Relaxed structures: In3Ga2N5

The amount of S in In3Ga2N5 was varied, by putting it in place of one N atom (site 3 of 5) in cells of 30 and 10 atoms. In each cell the atoms and the lattice relaxed.

In3Ga2N5 (R3m), relaxed in r2SCAN+D4:
{"group": "R3m", "cell": {"a": 3.38, "c": 41.735}, "sites": [["Ga", "3a", 0, 0, 0.5984], ["Ga", "3a", 0, 0, 0.8005], ["In", "3a", 0, 0, 0.1998], ["In", "3a", 0, 0, 0.402], ["In", "3a", 0, 0, 0.9977], ["N", "3a", 0, 0, 0.1479], ["N", "3a", 0, 0, 0.3507], ["N", "3a", 0, 0, 0.5525], ["N", "3a", 0, 0, 0.7546], ["N", "3a", 0, 0, 0.9458]]}

S substituting for N (site 3 of 5) in In3Ga2N5 (R3m), 6.67% S, relaxed in r2SCAN:
30
Lattice="0 -5.9635 0.0017 -5.16 -2.9818 0.0008 0 1.9918 -14.1265" pbc="T T T"
In -3.444 -3.97 -14.033
In 0 -3.977 -14.017
In -1.716 -0.988 -14.034
N -3.453 -3.965 -11.837
N 0 -3.987 -11.828
N -1.707 -0.983 -11.838
Ga -1.755 -4.947 -11.294
Ga -3.405 -1.966 -11.295
Ga 0 -2.022 -11.295
N -1.767 -4.941 -9.334
N -3.393 -1.959 -9.335
N 0 -2.038 -9.336
In 0 0.003 -8.848
In -3.441 -5.961 -8.503
In -1.719 -2.98 -8.503
N -3.44 -5.962 -6.257
N -1.72 -2.98 -6.258
S 0 0.001 -6.326
Ga -3.186 -4.12 -5.553
Ga 0 -3.682 -5.553
Ga -1.974 -1.139 -5.554
N -3.409 -3.991 -3.673
N 0 -3.941 -3.673
N -1.751 -1.009 -3.673
In -1.698 -4.981 -2.833
In -3.462 -2 -2.833
In 0 -1.962 -2.839
N -1.715 -4.973 -0.698
N -3.445 -1.991 -0.698
N 0 -1.982 -0.708

S substituting for N (site 3 of 5) in In3Ga2N5 (R3m), 6.67% S, relaxed in PBEsol:
30
Lattice="0 -5.9543 0.003 -5.1513 -2.9771 0.0015 0 1.992 -14.0903" pbc="T T T"
In -3.438 -3.961 -13.996
In 0 -3.968 -13.979
In -1.714 -0.984 -13.997
N -3.447 -3.956 -11.807
N 0 -3.978 -11.797
N -1.704 -0.979 -11.808
Ga -1.75 -4.938 -11.268
Ga -3.402 -1.961 -11.269
Ga 0 -2.013 -11.269
N -1.763 -4.93 -9.306
N -3.388 -1.953 -9.308
N 0 -2.031 -9.308
In 0 0.005 -8.815
In -3.435 -5.95 -8.479
In -1.717 -2.972 -8.48
S 0 0.003 -6.304
N -3.434 -5.951 -6.246
N -1.717 -2.974 -6.247
Ga -3.181 -4.112 -5.541
Ga 0 -3.676 -5.541
Ga -1.97 -1.135 -5.543
N -3.405 -3.983 -3.658
N 0 -3.936 -3.658
N -1.746 -1.006 -3.66
In -1.696 -4.973 -2.823
In -3.455 -1.995 -2.825
In 0 -1.959 -2.831
N -1.712 -4.965 -0.694
N -3.44 -1.988 -0.695
N 0 -1.979 -0.705

S substituting for N (site 3 of 5) in In3Ga2N5 (R3m), 6.67% S, relaxed in r2SCAN+D4:
30
Lattice="0 -5.9445 0.0016 -5.1436 -2.9722 0.0008 0 1.9853 -14.0869" pbc="T T T"
In -3.433 -3.957 -13.992
In 0 -3.964 -13.976
In -1.711 -0.985 -13.993
N -3.442 -3.952 -11.802
N 0 -3.975 -11.793
N -1.701 -0.98 -11.803
Ga -1.749 -4.932 -11.262
Ga -3.395 -1.959 -11.263
Ga 0 -2.015 -11.263
N -1.762 -4.924 -9.308
N -3.382 -1.952 -9.309
N 0 -2.032 -9.309
In 0 0.003 -8.824
In -3.43 -5.943 -8.477
In -1.714 -2.97 -8.478
S 0 0.001 -6.309
N -3.429 -5.943 -6.242
N -1.715 -2.97 -6.243
Ga -3.176 -4.107 -5.54
Ga 0 -3.671 -5.54
Ga -1.968 -1.135 -5.54
N -3.399 -3.978 -3.664
N 0 -3.929 -3.664
N -1.745 -1.006 -3.665
In -1.693 -4.966 -2.824
In -3.451 -1.993 -2.825
In 0 -1.955 -2.831
N -1.709 -4.957 -0.695
N -3.434 -1.984 -0.696
N 0 -1.975 -0.706

S substituting for N (site 3 of 5) in In3Ga2N5 (R3m), 20% S, spin-polarized, relaxed in r2SCAN:
10
Lattice="1.7352 3.0054 0 1.7352 -3.0054 0 -1.7352 -1.0018 -16.5501" pbc="T T T"
In 1.735 -1.002 -16.481
N 1.735 -1.002 -14.325
Ga 0 -2.004 -13.739
N 0 -2.004 -11.817
In 0 0 -10.996
S 0 0 -6.667
Ga 1.735 -1.002 -5.567
N 1.735 -1.002 -3.694
In 1.735 1.002 -2.858
N 1.735 1.002 -0.744

S substituting for N (site 3 of 5) in In3Ga2N5 (R3m), 20% S, spin-polarized, relaxed in PBEsol:
10
Lattice="1.7327 3.0011 0 1.7327 -3.0011 0 -1.7327 -1.0004 -16.059" pbc="T T T"
In 1.733 -1 -15.98
N 1.733 -1 -13.822
Ga 0 -2.001 -13.251
N 0 -2.001 -11.318
In 0 0 -10.517
S 0 0 -6.659
Ga 1.733 -1 -5.539
N 1.733 -1 -3.665
In 1.733 1 -2.836
N 1.733 1 -0.724

S substituting for N (site 3 of 5) in In3Ga2N5 (R3m), 20% S, spin-polarized, relaxed in r2SCAN+D4:
10
Lattice="1.7293 2.9952 0 1.7293 -2.9952 0 -1.7293 -0.9984 -16.115" pbc="T T T"
In 1.729 -0.998 -16.034
N 1.729 -0.998 -13.883
Ga 0 -1.997 -13.3
N 0 -1.997 -11.382
In 0 0 -10.559
S 0 0 -6.651
Ga 1.729 -0.998 -5.545
N 1.729 -0.998 -3.677
In 1.729 0.998 -2.84
N 1.729 0.998 -0.732
